Relaxed structures: HfZr7N8

One point defect at a time was put into HfZr7N8: Zr vacancy (site 3 of 4); Zr vacancy (site 4 of 4); H interstitial. The perfect cell has 32 atoms. Its lattice was held, and the atoms relaxed.

HfZr7N8 (C2/m), relaxed in r2SCAN:
{"group": "C2/m", "cell": {"a": 11.219, "b": 6.481, "c": 5.601, "beta": 109.5}, "sites": [["Hf", "2b", 0, 0.5, 0], ["N", "4i", 0.1224, 0.5, 0.7528], ["N", "4i", 0.1259, 0, 0.7516], ["N", "8j", 0.1231, 0.2556, 0.2462], ["Zr", "2a", 0, 0, 0], ["Zr", "4e", 0.25, 0.25, 0], ["Zr", "4h", 0, 0.2474, 0.5], ["Zr", "4i", 0.2486, 0, 0.4962]]}

A neutral Zr vacancy (site 3 of 4) in HfZr7N8 (C2/m), 32-atom cell, relaxed in r2SCAN:
{"group": "P-1", "cell": {"a": 6.481, "b": 7.237, "c": 9.712, "alpha": 81.33, "beta": 70.51, "gamma": 63.4}, "sites": [["Hf", "2i", 0.498, 0.255, 0.2575], ["N", "2i", 0.1059, 0.7599, 0.4995], ["N", "2i", 0.1251, 0.2504, 0.9997], ["N", "2i", 0.1293, 0.4963, 0.253], ["N", "2i", 0.1316, 0.9967, 0.7487], ["N", "2i", 0.3678, 0.2405, 0.4967], ["N", "2i", 0.3725, 0.5032, 0.7593], ["N", "2i", 0.3759, 0.0032, 0.2509], ["N", "2i", 0.3768, 0.7498, 0.9967], ["Zr", "1a", 0, 0, 0], ["Zr", "1d", 0.5, 0, 0], ["Zr", "1g", 0, 0.5, 0.5], ["Zr", "2i", 0.009, 0.7462, 0.7433], ["Zr", "2i", 0.2459, 0.5006, 0.0057], ["Zr", "2i", 0.2518, 0.747, 0.2566], ["Zr", "2i", 0.255, 0.2553, 0.7432], ["Zr", "2i", 0.2608, 0.9782, 0.4992]]}

A neutral Zr vacancy (site 3 of 4) in HfZr7N8 (C2/m), 32-atom cell, relaxed in PBE:
{"group": "P-1", "cell": {"a": 6.496, "b": 7.252, "c": 9.734, "alpha": 81.33, "beta": 70.51, "gamma": 63.39}, "sites": [["Hf", "2i", 0.4898, 0.7549, 0.7571], ["N", "2i", 0.1248, 0.7504, 0.4997], ["N", "2i", 0.1294, 0.4975, 0.2489], ["N", "2i", 0.1337, 0.9974, 0.7415], ["N", "2i", 0.1341, 0.2592, 0.9996], ["N", "2i", 0.3765, 0.2498, 0.4971], ["N", "2i", 0.3765, 0.5029, 0.7513], ["N", "2i", 0.3784, 0.003, 0.2469], ["N", "2i", 0.3936, 0.7412, 0.9973], ["Zr", "1d", 0.5, 0, 0], ["Zr", "1g", 0, 0.5, 0.5], ["Zr", "1h", 0.5, 0.5, 0.5], ["Zr", "2i", 0.0015, 0.2462, 0.2436], ["Zr", "2i", 0.2388, 0.5209, 0.0006], ["Zr", "2i", 0.2449, 0.2471, 0.7563], ["Zr", "2i", 0.2467, 0.7551, 0.2434], ["Zr", "2i", 0.2521, 0.9995, 0.4945]]}

A neutral Zr vacancy (site 4 of 4) in HfZr7N8 (C2/m), 32-atom cell, relaxed in r2SCAN:
{"group": "C2/m", "cell": {"a": 12.941, "b": 6.481, "c": 11.202, "beta": 125.19}, "sites": [["Hf", "2b", 0, 0.5, 0], ["Hf", "2d", 0, 0.5, 0.5], ["N", "4i", 0.1219, 0.5, 0.2438], ["N", "4i", 0.1237, 0.5, 0.7475], ["N", "4i", 0.1256, 0, 0.7513], ["N", "4i", 0.13, 0, 0.2601], ["N", "8j", 0.1233, 0.2536, 0.4999], ["N", "8j", 0.1286, 0.2664, 0.9999], ["Zr", "2c", 0, 0, 0.5], ["Zr", "4i", 0.2386, 0, 0], ["Zr", "4i", 0.2472, 0.5, 0.4937], ["Zr", "8j", 0.0013, 0.2455, 0.757], ["Zr", "8j", 0.2444, 0.2463, 0.243]]}

A neutral Zr vacancy (site 4 of 4) in HfZr7N8 (C2/m), 32-atom cell, relaxed in PBE:
{"group": "C2/m", "cell": {"a": 12.969, "b": 6.496, "c": 11.228, "beta": 125.19}, "sites": [["Hf", "2b", 0, 0.5, 0], ["Hf", "2d", 0, 0.5, 0.5], ["N", "4i", 0.1221, 0.5, 0.2442], ["N", "4i", 0.1241, 0.5, 0.7482], ["N", "4i", 0.1256, 0, 0.7514], ["N", "4i", 0.1296, 0, 0.2592], ["N", "8j", 0.1236, 0.2531, 0.4999], ["N", "8j", 0.1285, 0.2652, 0.9999], ["Zr", "2c", 0, 0, 0.5], ["Zr", "4i", 0.2391, 0, 0], ["Zr", "4i", 0.2474, 0.5, 0.494], ["Zr", "8j", 0.0012, 0.2456, 0.7566], ["Zr", "8j", 0.2446, 0.2464, 0.2434]]}

A neutral H interstitial in HfZr7N8 (C2/m), 32-atom cell, relaxed in r2SCAN:
33
Lattice="0 -6.4814 0 3.74 3.2407 5.2801 -7.4794 -3.2407 5.2797" pbc="T T T"
N -1.834 -3.241 1.299
N 0.933 -1.646 1.327
Zr -0.914 -4.868 2.649
Zr -0.958 -1.611 2.632
Zr 1.861 0.035 2.637
Zr -3.73 -6.478 2.652
Zr 1.865 -3.277 2.655
H 0.946 -4.855 3.294
N -2.78 -4.829 3.973
N -5.604 -3.24 3.965
N -0.094 -3.138 4.018
N -2.791 -1.649 3.982
N 2.798 -1.591 3.96
N -0.054 -0.107 4.006
Hf -7.471 -6.482 5.277
Zr -1.881 -6.481 5.287
Zr -4.671 -4.86 5.278
Zr 0.933 -4.864 5.255
Hf -1.878 -3.24 5.286
Zr -4.663 -1.614 5.278
Zr 0.935 -1.625 5.305
N -6.563 -8.077 6.451
N -3.758 -6.475 6.608
N -0.939 -4.829 6.574
N -3.724 -3.244 6.592
N 1.874 -3.243 6.593
N -0.952 -1.649 6.578
Zr -2.803 -4.875 7.916
Zr -2.798 -1.612 7.911
Zr -0.006 0 7.905
N -1.898 -3.242 9.252
N -4.539 -1.655 9.306
Zr -3.737 -0.001 10.554

A neutral H interstitial in HfZr7N8 (C2/m), 32-atom cell, relaxed in PBE:
33
Lattice="0 -6.496 0 3.7481 3.248 5.2915 -7.4965 -3.248 5.2919" pbc="T T T"
N -1.843 -3.248 1.305
N 0.936 -1.646 1.331
Zr -0.959 -1.616 2.639
Zr 1.866 0.029 2.643
Zr -3.741 -6.494 2.656
Zr -0.919 -4.877 2.654
Zr 1.87 -3.279 2.658
H 0.943 -4.867 3.304
N -2.79 -4.845 3.979
N -5.617 -3.247 3.971
N -0.086 -3.148 4.023
N -2.799 -1.647 3.988
N 2.803 -1.6 3.966
N -0.053 -0.104 4.011
Hf -7.488 -6.497 5.288
Zr -1.884 -6.496 5.298
Zr -4.682 -4.871 5.291
Zr 0.935 -4.875 5.271
Hf -1.882 -3.247 5.298
Zr -4.676 -1.62 5.288
Zr 0.937 -1.628 5.314
N -6.573 -8.099 6.477
N -3.765 -6.492 6.623
N -0.94 -4.846 6.592
N -3.736 -3.249 6.609
N 1.878 -3.25 6.608
N -0.952 -1.647 6.597
Zr -2.811 -4.883 7.934
Zr -2.804 -1.617 7.931
Zr -0.004 0.001 7.925
N -1.896 -3.248 9.271
N -4.559 -1.652 9.319
Zr -3.745 -0.001 10.578
